Pd6TeSe5 (R32)

Pd6TeSe5 was built from PdSe (P42/m) by relaxing it anew from the NiAs type structure, then replacing 16.7% of the Se by Te in an ordered pattern.

How was it computed?
Structure relaxed by PBEsol in a DFT program. Relaxed separately: the machine-learned potential PET-OMat-S.

Computing times, on virtual CPUs of a shared Intel Xeon (Granite Rapids) server
Method | k-points | One run
PBEsol | 6×6×6 | 3.7 min on 1 CPU
r2SCAN | 6×6×6 | 2.6 min on 2 CPUs
PET-OMat-S | n/a | under 1 s on 1 CPU
One run is the wall time to compute the 12-atom cell from scratch, at fixed geometry with those k-points, plus any analysis of its bands, orbitals and charges, which differs between methods.

The density of states is a broadened average over interpolated bands, and can be 20% or more from the value at the Fermi level itself.

Where are the atoms?
The crystal is trigonal (R32). Its primitive cell in extended XYZ format, in Å:
12
Lattice="-5.8235 3.3622 0 5.8235 3.3622 0 1.9412 -3.3622 -5.6323" pbc="T T T"
Pd -0.035 6.67 -0.008
Pd 2.006 3.359 -0.008
Pd -1.971 3.42 -0.008
Pd 1.976 3.307 -2.808
Pd 3.912 0.058 -2.808
Pd -0.065 -0.003 -2.808
Te 1.941 -1.121 -4.224
Se 3.882 2.241 -4.26
Se 0 2.241 -4.189
Se -1.941 1.133 -1.408
Se 0.01 4.477 -1.408
Se 1.931 1.115 -1.408

What is known of its stability?
At 0 K, PET-OMat-S finds almost no stiffness against one strain. Its PBEsol energy of mixing from PdSe and PdTe in the P63/mmc structure is +8 meV/atom.

What does the calculation predict?
Formation energy (eV/atom): PBEsol gives −0.305, PET-OMat-S gives −0.275
Volume per atom (Å³): PBEsol gives 18.38, PET-OMat-S gives 19.31
Density of states within 0.4 eV of E_F (states/eV per atom): PBEsol gives 0.54

It has no band gap in PBEsol, and the states at the Fermi level are mainly Se p and Pd d.